Relaxed structures: LaSc2BiO6

In LaSc2BiO6, one Bi atom in 4 was replaced by Sb or Pb. All runs used one cell of 40 atoms, in which the atoms and the lattice relaxed.

LaSc2BiO6 (Pmm2), relaxed in r2SCAN (our DFT code):
{"group": "Pmm2", "cell": {"a": 3.824, "b": 7.814, "c": 5.003}, "sites": [["Bi", "1c", 0.5, 0, 0.0879], ["La", "1d", 0.5, 0.5, 0.0176], ["O", "1a", 0, 0, 0.3189], ["O", "1b", 0, 0.5, 0.3413], ["O", "2g", 0, 0.2952, 0.8579], ["O", "2h", 0.5, 0.2361, 0.3266], ["Sc", "2g", 0, 0.2585, 0.4747]]}

LaSc2BiO6 (Pmm2), relaxed in vdW-DF3-opt1 (Quantum ESPRESSO):
{"group": "Pmm2", "cell": {"a": 3.823, "b": 7.771, "c": 4.907}, "sites": [["Bi", "1c", 0.5, 0, 0.0738], ["La", "1d", 0.5, 0.5, 0.0185], ["O", "1a", 0, 0, 0.316], ["O", "1b", 0, 0.5, 0.3449], ["O", "2g", 0, 0.29, 0.8657], ["O", "2h", 0.5, 0.2379, 0.3264], ["Sc", "2g", 0, 0.2564, 0.4733]]}

LaSc2BiO6 (Pmm2), relaxed in HISS (our DFT code):
{"group": "Pmm2", "cell": {"a": 3.8, "b": 7.772, "c": 5.033}, "sites": [["Bi", "1c", 0.5, 0, 0.0949], ["La", "1d", 0.5, 0.5, 0.0179], ["O", "1a", 0, 0, 0.3187], ["O", "1b", 0, 0.5, 0.3394], ["O", "2g", 0, 0.297, 0.8545], ["O", "2h", 0.5, 0.2343, 0.3265], ["Sc", "2g", 0, 0.2591, 0.4756]]}

Sb substituting for Bi in LaSc2BiO6 (Pmm2), 1 in 4, relaxed in r2SCAN (our DFT code):
{"group": "Fmm2", "cell": {"a": 15.252, "b": 15.614, "c": 10.057}, "sites": [["Bi", "4a", 0, 0, 0.8303], ["Bi", "8d", 0.2487, 0, 0.8314], ["La", "8b", 0.25, 0.25, 0.3669], ["La", "8c", 0, 0.2494, 0.867], ["O", "8c", 0, 0.1141, 0.2139], ["O", "8c", 0, 0.1184, 0.7116], ["O", "8d", 0.1224, 0, 0.2186], ["O", "8d", 0.1251, 0, 0.7149], ["O", "16e", 0.1236, 0.2497, 0.2045], ["O", "16e", 0.1244, 0.1453, 0.9468], ["O", "16e", 0.1281, 0.153, 0.4476], ["O", "16e", 0.25, 0.1173, 0.2112], ["Sb", "4a", 0, 0, 0.3172], ["Sc", "16e", 0.1247, 0.1296, 0.6363], ["Sc", "16e", 0.1253, 0.1292, 0.1377]]}

Sb substituting for Bi in LaSc2BiO6 (Pmm2), 1 in 4, relaxed in PBEsol (our DFT code):
{"group": "Fmm2", "cell": {"a": 15.147, "b": 15.48, "c": 9.994}, "sites": [["Bi", "4a", 0, 0, 0.8337], ["Bi", "8d", 0.2479, 0, 0.8349], ["La", "8b", 0.25, 0.25, 0.3653], ["La", "8c", 0, 0.2493, 0.8655], ["O", "8c", 0, 0.1153, 0.2151], ["O", "8c", 0, 0.1197, 0.7122], ["O", "8d", 0.1228, 0, 0.2198], ["O", "8d", 0.1248, 0, 0.7142], ["O", "16e", 0.1237, 0.2496, 0.2045], ["O", "16e", 0.1245, 0.1437, 0.9452], ["O", "16e", 0.128, 0.1528, 0.4459], ["O", "16e", 0.2499, 0.1183, 0.7119], ["Sb", "4a", 0, 0, 0.3215], ["Sc", "16e", 0.1247, 0.1295, 0.6357], ["Sc", "16e", 0.1254, 0.1287, 0.1375]]}

Sb substituting for Bi in LaSc2BiO6 (Pmm2), 1 in 4, relaxed in vdW-DF3-opt1 (Quantum ESPRESSO):
{"group": "Fmm2", "cell": {"a": 15.249, "b": 15.526, "c": 9.866}, "sites": [["Bi", "4a", 0, 0, 0.8369], ["Bi", "8d", 0.2478, 0, 0.8385], ["La", "8b", 0.25, 0.25, 0.3661], ["La", "8c", 0, 0.2495, 0.8665], ["O", "8c", 0, 0.1152, 0.2147], ["O", "8c", 0, 0.1196, 0.7119], ["O", "8d", 0.1229, 0, 0.2213], ["O", "8d", 0.1247, 0, 0.7153], ["O", "16e", 0.1236, 0.2497, 0.2024], ["O", "16e", 0.1251, 0.1423, 0.9433], ["O", "16e", 0.1278, 0.1506, 0.4432], ["O", "16e", 0.2497, 0.1182, 0.7111], ["Sb", "4a", 0, 0, 0.3254], ["Sc", "16e", 0.1246, 0.1286, 0.6364], ["Sc", "16e", 0.1255, 0.128, 0.1389]]}

Sb substituting for Bi in LaSc2BiO6 (Pmm2), 1 in 4, relaxed in HSE06 (our DFT code):
{"group": "Fmm2", "cell": {"a": 15.164, "b": 15.607, "c": 10.2}, "sites": [["Bi", "4a", 0, 0, 0.8255], ["Bi", "8d", 0.2491, 0, 0.8263], ["La", "8b", 0.25, 0.25, 0.3666], ["La", "8c", 0, 0.2492, 0.8667], ["O", "8c", 0, 0.1144, 0.2136], ["O", "8c", 0, 0.1183, 0.7116], ["O", "8d", 0.1223, 0, 0.2153], ["O", "8d", 0.1252, 0, 0.7128], ["O", "16e", 0.1238, 0.2496, 0.2071], ["O", "16e", 0.124, 0.1471, 0.9496], ["O", "16e", 0.1281, 0.1548, 0.451], ["O", "16e", 0.2498, 0.1174, 0.2115], ["Sb", "4a", 0, 0, 0.3126], ["Sc", "16e", 0.1248, 0.1307, 0.636], ["Sc", "16e", 0.1252, 0.1303, 0.1368]]}

Sb substituting for Bi in LaSc2BiO6 (Pmm2), 1 in 4, relaxed in HISS (our DFT code):
{"group": "Fmm2", "cell": {"a": 15.156, "b": 15.532, "c": 10.114}, "sites": [["Bi", "4a", 0, 0, 0.8272], ["Bi", "8d", 0.2491, 0, 0.8279], ["La", "8b", 0.25, 0.25, 0.3667], ["La", "8c", 0, 0.2494, 0.8669], ["O", "8c", 0, 0.1135, 0.2135], ["O", "8c", 0, 0.1174, 0.7117], ["O", "8d", 0.1222, 0, 0.2181], ["O", "8d", 0.1251, 0, 0.7156], ["O", "16e", 0.1238, 0.2497, 0.2054], ["O", "16e", 0.1243, 0.1463, 0.9483], ["O", "16e", 0.1281, 0.1537, 0.4494], ["O", "16e", 0.2498, 0.1163, 0.2112], ["Sb", "4a", 0, 0, 0.314], ["Sc", "16e", 0.1248, 0.1298, 0.6361], ["Sc", "16e", 0.1253, 0.1296, 0.1371]]}

Pb substituting for Bi in LaSc2BiO6 (Pmm2), 1 in 4, relaxed in r2SCAN (our DFT code):
{"group": "Fmm2", "cell": {"a": 15.304, "b": 15.645, "c": 10.017}, "sites": [["Bi", "4a", 0, 0, 0.8311], ["Bi", "8d", 0.2471, 0, 0.3296], ["La", "8b", 0.25, 0.25, 0.3658], ["La", "8c", 0, 0.2497, 0.8651], ["O", "8c", 0, 0.1173, 0.7111], ["O", "8c", 0, 0.1233, 0.2112], ["O", "8d", 0.1261, 0, 0.7172], ["O", "8d", 0.1272, 0, 0.2091], ["O", "16e", 0.1236, 0.1498, 0.9461], ["O", "16e", 0.126, 0.2491, 0.7048], ["O", "16e", 0.1266, 0.1466, 0.4463], ["O", "16e", 0.2498, 0.1193, 0.213], ["Pb", "4a", 0, 0, 0.3361], ["Sc", "16e", 0.124, 0.1296, 0.1375], ["Sc", "16e", 0.1255, 0.1287, 0.6389]]}

Pb substituting for Bi in LaSc2BiO6 (Pmm2), 1 in 4, relaxed in PBEsol (our DFT code):
{"group": "Fmm2", "cell": {"a": 15.189, "b": 15.518, "c": 9.972}, "sites": [["Bi", "4a", 0, 0, 0.8339], ["Bi", "8d", 0.2467, 0, 0.3328], ["La", "8b", 0.25, 0.25, 0.3647], ["La", "8c", 0, 0.2492, 0.8637], ["O", "8c", 0, 0.1182, 0.7111], ["O", "8c", 0, 0.1243, 0.2123], ["O", "8d", 0.1263, 0, 0.7173], ["O", "8d", 0.1269, 0, 0.2091], ["O", "16e", 0.1232, 0.1493, 0.945], ["O", "16e", 0.1259, 0.249, 0.7052], ["O", "16e", 0.128, 0.146, 0.445], ["O", "16e", 0.2497, 0.1203, 0.2137], ["Pb", "4a", 0, 0, 0.3391], ["Sc", "16e", 0.1239, 0.1296, 0.1372], ["Sc", "16e", 0.1258, 0.1284, 0.6382]]}

Pb substituting for Bi in LaSc2BiO6 (Pmm2), 1 in 4, relaxed in vdW-DF3-opt1 (Quantum ESPRESSO):
{"group": "Fmm2", "cell": {"a": 15.317, "b": 15.574, "c": 9.795}, "sites": [["Bi", "4a", 0, 0, 0.8383], ["Bi", "8d", 0.2474, 0, 0.3368], ["La", "8b", 0.25, 0.25, 0.3661], ["La", "8c", 0, 0.2494, 0.8651], ["O", "8c", 0, 0.1183, 0.7107], ["O", "8c", 0, 0.1242, 0.2109], ["O", "8d", 0.126, 0, 0.7185], ["O", "8d", 0.127, 0, 0.2111], ["O", "16e", 0.1234, 0.1463, 0.9416], ["O", "16e", 0.1263, 0.2493, 0.7029], ["O", "16e", 0.127, 0.1448, 0.4423], ["O", "16e", 0.2498, 0.12, 0.2128], ["Pb", "4a", 0, 0, 0.3436], ["Sc", "16e", 0.124, 0.1284, 0.1384], ["Sc", "16e", 0.1255, 0.1277, 0.6398]]}
